Relaxed structures: SrTeV2O8

In SrTeV2O8, a fraction x of the Te atoms was replaced by Se. Every composition used one cell of 24 atoms with 2 of these sites, and the atoms and the lattice relaxed.

SrTeV2O8 (C2/m), relaxed in r2SCAN (VASP):
{"group": "C2/m", "cell": {"a": 8.654, "b": 5.791, "c": 7.496, "beta": 91.78}, "sites": [["O", "4i", 0.2148, 0.5, 0.0788], ["O", "4i", 0.2408, 0, 0.5505], ["O", "8j", 0.0179, 0.2458, 0.2858], ["Sr", "2a", 0, 0, 0], ["Te", "2c", 0, 0, 0.5], ["V", "4i", 0.129, 0.5, 0.2728]]}

SrTeV2O8 (C2/m), relaxed in PBEsol (GPAW):
{"group": "C2/m", "cell": {"a": 8.698, "b": 5.771, "c": 7.438, "beta": 91.29}, "sites": [["O", "4i", 0.2197, 0.5, 0.0801], ["O", "4i", 0.2395, 0, 0.5491], ["O", "8j", 0.0205, 0.2454, 0.2849], ["Sr", "2a", 0, 0, 0], ["Te", "2c", 0, 0, 0.5], ["V", "4i", 0.1322, 0.5, 0.2737]]}

SrTeV2O8 (C2/m), relaxed in optB88-vdW (VASP):
{"group": "C2/m", "cell": {"a": 8.618, "b": 5.843, "c": 7.498, "beta": 92.02}, "sites": [["O", "4i", 0.2134, 0.5, 0.0768], ["O", "4i", 0.2458, 0, 0.5468], ["O", "8j", 0.013, 0.2457, 0.2828], ["Sr", "2a", 0, 0, 0], ["Te", "2c", 0, 0, 0.5], ["V", "4i", 0.1253, 0.5, 0.2716]]}

SrTeV2O8 (C2/m), relaxed in r2SCAN+rVV10 (VASP):
{"group": "C2/m", "cell": {"a": 8.44, "b": 5.792, "c": 7.459, "beta": 92.82}, "sites": [["O", "4i", 0.2078, 0.5, 0.0768], ["O", "4i", 0.2477, 0, 0.5454], ["O", "8j", 0.008, 0.2446, 0.2842], ["Sr", "2a", 0, 0, 0], ["Te", "2c", 0, 0, 0.5], ["V", "4i", 0.1204, 0.5, 0.2716]]}

Sr2TeSeV4O16 (C2/m), unstable to distortion according to a learned potential, relaxed in PBEsol (GPAW):
{"group": "C2/m", "cell": {"a": 16.817, "b": 5.705, "c": 8.636, "beta": 119.33}, "sites": [["O", "4i", 0.0207, 0.5, 0.2919], ["O", "4i", 0.0245, 0, 0.7843], ["O", "4i", 0.2095, 0.5, 0.4409], ["O", "4i", 0.2108, 0, 0.9118], ["O", "8j", 0.1013, 0.2601, 0.615], ["O", "8j", 0.1085, 0.2465, 0.1342], ["Se", "2d", 0, 0.5, 0.5], ["Sr", "4i", 0.2477, 0.5, 0.7619], ["Te", "2a", 0, 0, 0], ["V", "4i", 0.1092, 0, 0.7317], ["V", "4i", 0.1123, 0.5, 0.2552]]}

Sr2TeSeV4O16 (C2/m), unstable to distortion according to a learned potential, relaxed in optB88-vdW (VASP):
{"group": "C2/m", "cell": {"a": 16.755, "b": 5.778, "c": 8.556, "beta": 118.21}, "sites": [["O", "4i", 0.0197, 0, 0.7851], ["O", "4i", 0.0216, 0.5, 0.2748], ["O", "4i", 0.211, 0.5, 0.4081], ["O", "4i", 0.2117, 0, 0.9353], ["O", "8j", 0.1021, 0.2401, 0.1089], ["O", "8j", 0.1095, 0.2528, 0.6272], ["Se", "2a", 0, 0, 0], ["Sr", "4i", 0.2473, 0, 0.261], ["Te", "2d", 0, 0.5, 0.5], ["V", "4i", 0.1095, 0.5, 0.2257], ["V", "4i", 0.1135, 0, 0.7492]]}

Sr2TeSeV4O16 (C2/m), unstable to distortion according to a learned potential, relaxed in r2SCAN+rVV10 (VASP):
{"group": "C2/m", "cell": {"a": 16.506, "b": 5.724, "c": 8.398, "beta": 117.29}, "sites": [["O", "4i", 0.0191, 0.5, 0.2839], ["O", "4i", 0.0207, 0, 0.7727], ["O", "4i", 0.2105, 0, 0.9028], ["O", "4i", 0.2122, 0.5, 0.4308], ["O", "8j", 0.1012, 0.2612, 0.6039], ["O", "8j", 0.1088, 0.2464, 0.1225], ["Se", "2d", 0, 0.5, 0.5], ["Sr", "4i", 0.247, 0.5, 0.7612], ["Te", "2a", 0, 0, 0], ["V", "4i", 0.1092, 0, 0.7211], ["V", "4i", 0.1137, 0.5, 0.2461]]}

SrSeV2O8 (C2/m), relaxed in r2SCAN (VASP):
{"group": "C2/m", "cell": {"a": 8.478, "b": 5.659, "c": 7.299, "beta": 92.58}, "sites": [["O", "4i", 0.2063, 0.5, 0.0802], ["O", "4i", 0.2313, 0, 0.5403], ["O", "8j", 0.0139, 0.2415, 0.2977], ["Se", "2c", 0, 0, 0.5], ["Sr", "2a", 0, 0, 0], ["V", "4i", 0.1286, 0.5, 0.2842]]}

SrSeV2O8 (C2/m), relaxed in PBEsol (GPAW):
{"group": "C2/m", "cell": {"a": 8.522, "b": 5.649, "c": 7.247, "beta": 91.96}, "sites": [["O", "4i", 0.2112, 0.5, 0.0806], ["O", "4i", 0.2309, 0, 0.5402], ["O", "8j", 0.0162, 0.2413, 0.2961], ["Se", "2c", 0, 0, 0.5], ["Sr", "2a", 0, 0, 0], ["V", "4i", 0.1313, 0.5, 0.2842]]}

SrSeV2O8 (C2/m), relaxed in SCAN+rVV10 (VASP):
{"group": "C2/m", "cell": {"a": 8.349, "b": 5.654, "c": 7.253, "beta": 93.12}, "sites": [["O", "4i", 0.2039, 0.5, 0.0796], ["O", "4i", 0.2358, 0, 0.5354], ["O", "8j", 0.0084, 0.2418, 0.2962], ["Se", "2c", 0, 0, 0.5], ["Sr", "2a", 0, 0, 0], ["V", "4i", 0.1246, 0.5, 0.2838]]}
